Relaxed structures: FePt4PdP

One point defect at a time was put into FePt4PdP: Pd vacancy; Pt-on-Pd antisite; O interstitial. The perfect cell has 28 atoms. Its lattice was held, and the atoms relaxed.

FePt4PdP (P4/mmm), spin-polarized, not the ground state, relaxed in r2SCAN (VASP):
{"group": "P4/mmm", "cell": {"a": 3.906, "c": 6.841}, "sites": [["Fe", "1a", 0, 0, 0], ["P", "1d", 0.5, 0.5, 0.5], ["Pd", "1c", 0.5, 0.5, 0], ["Pt", "4i", 0, 0.5, 0.2873]]}

A neutral Pd vacancy in FePt4PdP (P4/mmm), 28-atom cell, spin-polarized, not the ground state, relaxed in r2SCAN (VASP):
{"group": "I4/mmm", "cell": {"a": 7.812, "c": 13.682}, "sites": [["Fe", "8h", 0.2439, 0.2439, 0.5], ["P", "4d", 0, 0.5, 0.25], ["P", "4e", 0, 0, 0.2534], ["Pd", "2a", 0, 0, 0], ["Pd", "4c", 0, 0.5, 0], ["Pt", "16n", 0, 0.2476, 0.3608], ["Pt", "16n", 0, 0.251, 0.1447]]}

A neutral Pd vacancy in FePt4PdP (P4/mmm), 28-atom cell, spin-polarized, not the ground state, relaxed in PBEsol (VASP):
{"group": "I4/mmm", "cell": {"a": 7.77, "c": 13.55}, "sites": [["Fe", "8h", 0.2461, 0.2461, 0.5], ["P", "4d", 0, 0.5, 0.25], ["P", "4e", 0, 0, 0.2534], ["Pd", "2a", 0, 0, 0], ["Pd", "4c", 0, 0.5, 0], ["Pt", "16n", 0, 0.2476, 0.3613], ["Pt", "16n", 0, 0.2509, 0.1444]]}

A neutral Pt-on-Pd antisite in FePt4PdP (P4/mmm), 28-atom cell, spin-polarized, not the ground state, relaxed in r2SCAN (VASP):
{"group": "I4/mmm", "cell": {"a": 7.812, "c": 13.682}, "sites": [["Fe", "8h", 0.2492, 0.2492, 0.5], ["P", "4d", 0, 0.5, 0.25], ["P", "4e", 0, 0, 0.2484], ["Pd", "2a", 0, 0, 0], ["Pd", "4c", 0, 0.5, 0], ["Pt", "2b", 0, 0, 0.5], ["Pt", "16n", 0, 0.25, 0.3559], ["Pt", "16n", 0, 0.2501, 0.1434]]}

A neutral Pt-on-Pd antisite in FePt4PdP (P4/mmm), 28-atom cell, spin-polarized, not the ground state, relaxed in PBEsol (VASP):
{"group": "I4/mmm", "cell": {"a": 7.77, "c": 13.55}, "sites": [["Fe", "8h", 0.2496, 0.2496, 0.5], ["P", "4d", 0, 0.5, 0.25], ["P", "4e", 0, 0, 0.2487], ["Pd", "2a", 0, 0, 0], ["Pd", "4c", 0, 0.5, 0], ["Pt", "2b", 0, 0, 0.5], ["Pt", "16n", 0, 0.25, 0.3565], ["Pt", "16n", 0, 0.2501, 0.1428]]}

A neutral O interstitial in FePt4PdP (P4/mmm), 28-atom cell, spin-polarized, not the ground state, relaxed in r2SCAN (VASP):
{"group": "Fmm2", "cell": {"a": 11.047, "b": 13.682, "c": 11.047}, "sites": [["Fe", "8b", 0.25, 0.25, 0.4952], ["Fe", "8c", 0, 0.2494, 0.2443], ["O", "4a", 0, 0, 0.8978], ["P", "4a", 0, 0, 0.0417], ["P", "4a", 0, 0, 0.4958], ["P", "8d", 0.2427, 0, 0.7553], ["Pd", "8b", 0.25, 0.25, 0.2354], ["Pd", "8c", 0, 0.2481, 0.5003], ["Pt", "16e", 0.1226, 0.1068, 0.3705], ["Pt", "16e", 0.1245, 0.1046, 0.6216], ["Pt", "16e", 0.1297, 0.1078, 0.1205], ["Pt", "16e", 0.1339, 0.1242, 0.8703]]}

A neutral O interstitial in FePt4PdP (P4/mmm), 28-atom cell, spin-polarized, not the ground state, relaxed in PBEsol (VASP):
{"group": "Fmm2", "cell": {"a": 10.989, "b": 13.55, "c": 10.989}, "sites": [["Fe", "8b", 0.25, 0.25, 0.496], ["Fe", "8c", 0, 0.2494, 0.2445], ["O", "4a", 0, 0, 0.8923], ["P", "4a", 0, 0, 0.0391], ["P", "4a", 0, 0, 0.4955], ["P", "8d", 0.243, 0, 0.7555], ["Pd", "8b", 0.25, 0.25, 0.2364], ["Pd", "8c", 0, 0.2481, 0.5004], ["Pt", "16e", 0.1229, 0.1075, 0.3706], ["Pt", "16e", 0.1245, 0.1051, 0.6219], ["Pt", "16e", 0.1296, 0.1083, 0.1207], ["Pt", "16e", 0.1334, 0.1242, 0.8706]]}
